Crystal record: KRb3Ge2I8 (Amm2)

KRb3Ge2I8 was built from Cs2GeI4 (I4/mmm) by replacing Cs by Rb, then replacing 25% of the Rb by K in an ordered pattern.

Structure relaxed by HSE06 in the program VASP. Also run on that structure: G0W0@r2SCAN (VASP).

Computing times, on virtual CPUs of a shared Intel Xeon server
Method | k-points | One run
HSE06 (VASP) | 2×2×2 | 7.3 min on 16 CPUs
r2SCAN (VASP) | 3×3×3 | 4.7 min on 6 CPUs
G0W0@r2SCAN (VASP) | 2×2×2 | 55 min on 16 CPUs
evGW0@r2SCAN (VASP) | 1×1×1 | 5.5 min on 8 CPUs
One run is the wall time to compute the 14-atom cell from scratch, at fixed geometry with those k-points, plus any analysis of its bands, orbitals and charges, which differs between methods. Semilocal runs correct the energies, forces and stresses of HSE06 (VASP) for a coarse k-mesh, and a single run's time leaves them out.

A machine-learned potential finds that this structure, once disturbed, distorts and gains at least 14 meV per atom. The G0W0@r2SCAN gap is rough, as its basis and k-mesh aren't fully converged. Spin-orbit coupling is left out of the properties listed below, though the crystal holds I. The formation energy's elemental references include the I2 molecule. The HSE06 k-mesh is coarse, which can put its gap about 0.05 eV off.

The crystal is orthorhombic (Amm2). Its primitive cell in POSCAR format:
KRb3Ge2I8
1.0
-5.8715 5.8715 0
-5.871 -5.871 0
2.9355 2.9355 9.2022
Ge I K Rb
2 8 1 3
Direct
0 0.9997 0.9993
0.5 0.499 0.998
0.7513 0.2503 0.9982
0.2487 0.7479 0.9982
0.2487 0.2503 0.9982
0.7513 0.7479 0.9982
0 0.1663 0.3326
0.5 0.6627 0.3255
0.5 0.3368 0.6735
0 0.8385 0.677
0 0.3616 0.7231
0.5 0.8606 0.7212
0.5 0.1389 0.2777
0 0.6396 0.2792

At 0 K, the machine-learned potential PET-MAD-S 1.6+D3(BJ) finds it unstable, with imaginary vibration at the zone centre (down to 29i cm⁻¹).

Method | Band gap (eV) | Formation energy (eV/atom) | Volume per atom (Å³)
HSE06 | 1.45 | −1.121 | 45.32
G0W0@r2SCAN | 1.69 | n/a | n/a

In HSE06 the gap is direct in this ordered cell; the valence edge is mainly I p and Ge s; the conduction edge is mainly Ge p. The self-consistent evGW0@r2SCAN in the program VASP gives a band gap of 1.34 eV. PBEsol in the program GPAW disagrees on the band gap, giving 0.85 eV. Local-orbital PBEsol+D3 in the program SIESTA disagrees on the band gap, giving 0.97 eV.